Relaxed structures: GaAl5P6

In GaAl5P6, one Al atom in 15 (site 1 of 2) was replaced by Si, Zn or In. All runs used one cell of 36 atoms, in which the atoms and the lattice relaxed.

GaAl5P6 (P31m), relaxed in HSE06:
{"group": "P31m", "cell": {"a": 6.692, "c": 6.347}, "sites": [["Al", "2b", "1/3", "2/3", 0.5], ["Al", "3c", 0, 0.3334, 0.0001], ["Ga", "1a", 0, 0, 0.4988], ["P", "1a", 0, 0, 0.1241], ["P", "2b", "1/3", "2/3", 0.1254], ["P", "3c", 0, 0.3333, 0.6253]]}

Si substituting for Al (site 1 of 2) in GaAl5P6 (P31m), 1 in 15, relaxed in r2SCAN:
36
Lattice="3.3439 -5.7917 -6.3072 -6.6951 -0.0069 -6.3048 3.3535 5.7947 -6.3048" pbc="T T T"
Ga -0.004 0.008 -15.798
P 0.004 -0.007 -13.42
Al -2.213 -3.863 -12.606
Al 1.115 -1.931 -12.621
Al -2.216 -0.008 -12.606
Al 4.452 -0.015 -12.606
Al 1.115 1.916 -12.606
Si -2.226 3.855 -12.627
P 1.115 -1.932 -10.251
P -2.227 3.856 -10.329
P -2.227 -3.856 -10.237
P -2.226 -0.014 -10.238
P 4.453 0.001 -10.237
P 1.125 1.92 -10.238
Al 0.002 -3.858 -9.453
Al -3.357 -1.934 -9.453
Al 3.34 -1.931 -9.453
Al -3.351 1.917 -9.496
Al 3.354 1.94 -9.453
Al 0.015 3.861 -9.496
Ga 0.004 -0.006 -9.448
P -0.001 -3.862 -7.086
P -3.4 -1.929 -7.055
P 3.345 -1.93 -7.086
P 0.002 -0.004 -7.082
P -3.339 1.937 -7.119
P 3.371 1.98 -7.055
P -0.008 3.86 -7.119
Al 1.116 -1.932 -6.301
Al -2.234 0.012 -6.301
Al 1.106 1.94 -6.301
P 1.116 -1.934 -3.929
P -2.225 0.005 -3.932
P 1.108 1.929 -3.932
Ga 0.006 -0.011 -3.143
P 0.025 -0.043 -0.743

Si substituting for Al (site 1 of 2) in GaAl5P6 (P31m), 1 in 15, relaxed in PBEsol:
36
Lattice="3.3378 -5.7812 -6.2883 -6.6859 -0.0084 -6.286 3.3503 5.786 -6.286" pbc="T T T"
Ga -0.004 0.007 -15.755
P 0.005 -0.008 -13.385
Al -2.209 -3.857 -12.57
Al 1.113 -1.928 -12.583
Al -2.211 -0.008 -12.569
Al 4.445 -0.016 -12.57
Al 1.113 1.911 -12.569
Si -2.223 3.85 -12.592
P -2.224 3.853 -10.3
P -2.226 -3.853 -10.204
P 1.112 -1.926 -10.218
P -2.218 -0.016 -10.205
P 4.449 0.001 -10.204
P 1.123 1.913 -10.205
Al -3.345 1.914 -9.474
Al 0.015 3.854 -9.474
Al 0.002 -3.851 -9.425
Al -3.353 -1.932 -9.424
Al 3.335 -1.927 -9.425
Ga 0.004 -0.007 -9.419
Al 3.349 1.938 -9.424
P -0.002 -3.855 -7.063
P 3.34 -1.925 -7.063
P 0.002 -0.003 -7.062
P -3.333 1.934 -7.1
P -0.009 3.854 -7.1
P -3.399 -1.927 -7.03
P 3.368 1.98 -7.03
Al 1.113 -1.928 -6.282
Al -2.231 0.013 -6.283
Al 1.104 1.938 -6.283
P 1.113 -1.928 -3.915
P -2.217 0.005 -3.918
P 1.104 1.922 -3.918
Ga 0.007 -0.011 -3.132
P 0.025 -0.044 -0.741

Zn substituting for Al (site 1 of 2) in GaAl5P6 (P31m), 1 in 15, relaxed in r2SCAN:
36
Lattice="3.3381 -5.7818 -6.3695 -6.6748 0.0007 -6.3694 3.3368 5.781 -6.3694" pbc="T T T"
Ga 0.011 -0.019 -15.904
P -0.003 0.005 -13.531
Al -2.234 -3.874 -12.741
Al 1.112 -1.926 -12.738
Al -2.234 0.019 -12.741
Al 4.472 -0.002 -12.741
Al 1.101 1.945 -12.741
Zn -2.226 3.855 -12.708
P -2.231 -3.863 -10.36
P 1.11 -1.923 -10.357
P -2.225 0.006 -10.36
P 4.461 0.001 -10.36
P 1.108 1.929 -10.36
P -2.228 3.858 -10.356
Al -0.002 -3.857 -9.553
Al 3.341 -1.927 -9.553
Al -3.333 -1.927 -9.536
Ga -0.002 0.004 -9.546
Al -3.329 1.944 -9.541
Al 3.335 1.923 -9.536
Al -0.019 3.855 -9.541
P 0 -3.857 -7.173
P -3.344 -1.928 -7.181
P 3.341 -1.929 -7.173
P -0.001 0.001 -7.172
P -3.34 1.922 -7.164
P 3.341 1.932 -7.181
P 0.006 3.854 -7.164
Al 1.113 -1.927 -6.367
Al -2.236 -0.019 -6.372
Al 1.134 1.927 -6.372
P 1.109 -1.922 -3.988
P -2.223 -0.004 -3.991
P 1.115 1.924 -3.991
Ga -0.003 0.006 -3.157
P 0.006 -0.01 -0.809

Zn substituting for Al (site 1 of 2) in GaAl5P6 (P31m), 1 in 15, relaxed in PBEsol:
36
Lattice="3.3316 -5.7705 -6.3551 -6.6601 0.0014 -6.3547 3.3289 5.7685 -6.3547" pbc="T T T"
Ga 0.012 -0.021 -15.865
P -0.003 0.006 -13.502
Al -2.232 -3.867 -12.713
Al 1.11 -1.922 -12.709
Al -2.232 0.021 -12.713
Al 4.466 0 -12.713
Al 1.098 1.943 -12.713
Zn -2.222 3.848 -12.677
P -2.229 -3.858 -10.336
P 1.106 -1.916 -10.333
P -2.218 0.005 -10.336
P 4.456 0.001 -10.336
P 1.104 1.923 -10.336
P -2.224 3.853 -10.34
Al -0.002 -3.85 -9.533
Al -3.326 -1.924 -9.513
Al 3.335 -1.924 -9.533
Ga -0.002 0.004 -9.525
Al -3.321 1.941 -9.519
Al 3.329 1.919 -9.513
Al -0.02 3.846 -9.519
P 0 -3.85 -7.158
P -3.351 -1.924 -7.16
P 3.334 -1.925 -7.158
P -0.001 0.002 -7.159
P 3.342 1.941 -7.16
P -3.334 1.917 -7.146
P 0.006 3.846 -7.146
Al 1.11 -1.922 -6.354
Al -2.231 -0.022 -6.358
Al 1.134 1.921 -6.358
P 1.106 -1.915 -3.979
P -2.214 -0.005 -3.981
P 1.112 1.915 -3.981
Ga -0.002 0.004 -3.148
P 0.013 -0.022 -0.805

In substituting for Al (site 1 of 2) in GaAl5P6 (P31m), 1 in 15, relaxed in r2SCAN:
36
Lattice="3.3581 -5.8164 -6.3796 -6.7173 0.0004 -6.3805 3.3583 5.8175 -6.3805" pbc="T T T"
Ga -0.01 0.017 -15.91
P -0.005 0.009 -13.536
Al -2.245 -3.862 -12.761
Al 1.118 -1.937 -12.759
Al -2.244 -0.016 -12.76
Al 4.467 0.013 -12.761
Al 1.135 1.936 -12.76
In -2.239 3.878 -12.749
P -2.24 -3.891 -10.378
P 1.117 -1.935 -10.369
P -2.234 0.011 -10.378
P 4.489 -0.006 -10.378
P 1.107 1.941 -10.378
P -2.24 3.88 -10.227
Al -0.001 -3.877 -9.57
Al -3.343 -1.938 -9.601
Al 3.358 -1.937 -9.57
Ga -0.001 0.002 -9.563
Al 3.35 1.926 -9.601
Al -3.369 1.924 -9.537
Al 0.018 3.88 -9.537
P 0.001 -3.877 -7.182
P -3.236 -1.939 -7.236
P 3.357 -1.939 -7.182
P 0 -0.001 -7.178
P 3.297 1.833 -7.236
P -3.363 1.932 -7.159
P 0.009 3.879 -7.159
Al 1.119 -1.938 -6.378
Al -2.222 0.004 -6.381
Al 1.108 1.927 -6.381
P 1.117 -1.935 -3.985
P -2.246 -0.002 -3.999
P 1.124 1.944 -3.999
Ga -0.009 0.015 -3.215
P -0.059 0.103 -0.852

In substituting for Al (site 1 of 2) in GaAl5P6 (P31m), 1 in 15, relaxed in PBEsol:
36
Lattice="3.3521 -5.806 -6.3638 -6.7053 0.0003 -6.3647 3.3524 5.8071 -6.3647" pbc="T T T"
Ga -0.01 0.017 -15.87
P -0.005 0.009 -13.504
Al -2.241 -3.857 -12.729
Al 1.116 -1.933 -12.73
Al -2.239 -0.015 -12.728
Al 4.46 0.012 -12.729
Al 1.133 1.932 -12.728
In -2.235 3.87 -12.715
P -2.237 -3.887 -10.351
P -2.227 0.012 -10.351
P 4.485 -0.006 -10.351
P 1.103 1.934 -10.351
P 1.113 -1.928 -10.343
P -2.238 3.876 -10.201
Al -3.338 -1.935 -9.581
Al 3.344 1.923 -9.581
Al -0.001 -3.869 -9.547
Al 3.352 -1.933 -9.547
Ga -0.001 0.002 -9.539
Al -3.364 1.92 -9.514
Al 0.019 3.873 -9.514
P 0.001 -3.869 -7.164
P -3.234 -1.936 -7.218
P 3.35 -1.936 -7.164
P 0 -0.001 -7.163
P 3.293 1.833 -7.218
P -3.357 1.928 -7.14
P 0.009 3.872 -7.14
Al 1.116 -1.934 -6.363
Al -2.219 0.004 -6.365
Al 1.106 1.923 -6.365
P 1.113 -1.928 -3.976
P -2.239 -0.001 -3.987
P 1.121 1.938 -3.987
Ga -0.008 0.015 -3.208
P -0.057 0.098 -0.851

In substituting for Al (site 1 of 2) in GaAl5P6 (P31m), 1 in 15, relaxed in HSE06:
36
Lattice="3.359 -5.8179 -6.3741 -6.7187 0.0003 -6.3749 3.3591 5.8188 -6.3749" pbc="T T T"
Ga -0.01 0.017 -15.897
P -0.005 0.009 -13.519
Al -2.245 -3.862 -12.75
Al 1.119 -1.939 -12.75
Al 4.467 0.013 -12.75
Al -2.246 -0.016 -12.75
Al 1.137 1.937 -12.75
In -2.238 3.877 -12.738
P -2.238 -3.888 -10.369
P 1.119 -1.938 -10.361
P -2.238 0.011 -10.369
P 4.487 -0.006 -10.369
P 1.109 1.944 -10.369
P -2.239 3.879 -10.219
Al -0.001 -3.878 -9.563
Al -3.343 -1.939 -9.595
Al 3.359 -1.938 -9.563
Ga -0.001 0.002 -9.556
Al 3.351 1.926 -9.595
Al -3.37 1.924 -9.529
Al 0.018 3.88 -9.529
P 0.001 -3.877 -7.176
P -3.239 -1.939 -7.229
P 3.357 -1.94 -7.176
P 0.001 -0.001 -7.168
P 3.299 1.835 -7.229
P -3.364 1.932 -7.152
P 0.009 3.88 -7.152
Al 1.12 -1.939 -6.373
Al -2.224 0.004 -6.376
Al 1.108 1.928 -6.376
P 1.119 -1.938 -3.982
P -2.25 -0.002 -3.995
P 1.127 1.947 -3.995
Ga -0.009 0.016 -3.213
P -0.058 0.101 -0.845
